Crystal record: YCoGa4 (Cmcm)

The starting structure is that of ErNiAl4 (Cmcm), with Ni replaced by Co, Er replaced by Y, and Al replaced by Ga.

VASP relaxed the atoms and the lattice in PBE, with PBE PAW potentials (Co, Ga_d, Y_sv), a 520 eV cutoff, Gaussian smearing of 0.1 eV and 7×4×7 k-points along the computed cell's own vectors. The spins are collinear and spin–orbit coupling is left out, so no moment has an orbital part. An atom's moment is the part within a sphere round it, so the atoms' moments needn't add up to the cell's.

Computing times, on virtual CPUs of a shared server
Method | k-points | Work | Runs | Total CPU time
PBE (VASP) | 7×4×7 | 1 cell of 12 atoms, relaxed | 6 | 9.1 h
A total includes any relaxation, mostly from another method's geometry, and further runs for band edges, spin states, other properties or references, whose cells and meshes can differ.

The PBE formation energy is against the pure elements, each relaxed by the same method, and has no fitted corrections. In a test on known compounds, such values lay typically 0.05 eV per atom from measured enthalpies, and over 0.18 in one case of ten. It doesn't show whether the crystal is stable against other compounds.

Net spin moment of the 12-atom cell: PBE gives 0.00 μB
Formation energy: PBE gives −0.498 eV/atom
Volume: PBE gives 17.20 Å³ per atom

In PBE the state given has no atom with a moment of 0.1 μB or more, and no gap or one of under 0.1 eV. Its spins started with sizes of 2.5 μB on Co. The crystal was first relaxed from a start with parallel spins, and two other patterns of signs were then tried at that geometry. Both ended with much the same moments as the first. An order that wasn't tried may lie lower. The relaxation kept the symmetry of the atoms and their starting spins. Any distortions of under 0.02 Å were then averaged out.

The crystal is orthorhombic (Cmcm). Its 12-atom cell in extended XYZ format, in Å:
12
Lattice="4.1195 0 0 0 0 6.4634 2.0598 -7.751 0" pbc="T T T"
Co 2.06 -4.301 4.848
Co 4.12 -3.45 1.616
Ga 2.06 0 0
Ga 2.06 0 3.232
Ga 2.06 -6.63 4.848
Ga 4.12 -1.121 1.616
Ga 4.12 -4.839 6.139
Ga 2.06 -2.912 0.325
Ga 2.06 -2.912 2.907
Ga 4.12 -4.839 3.556
Y 4.12 -1.856 4.848
Y 2.06 -5.895 1.616

Spin moments in μB, in the same order of atoms:
PBE: 0.00 0.00 0.00 0.00 0.00 0.00 0.00 0.00 0.00 0.00 0.00 0.00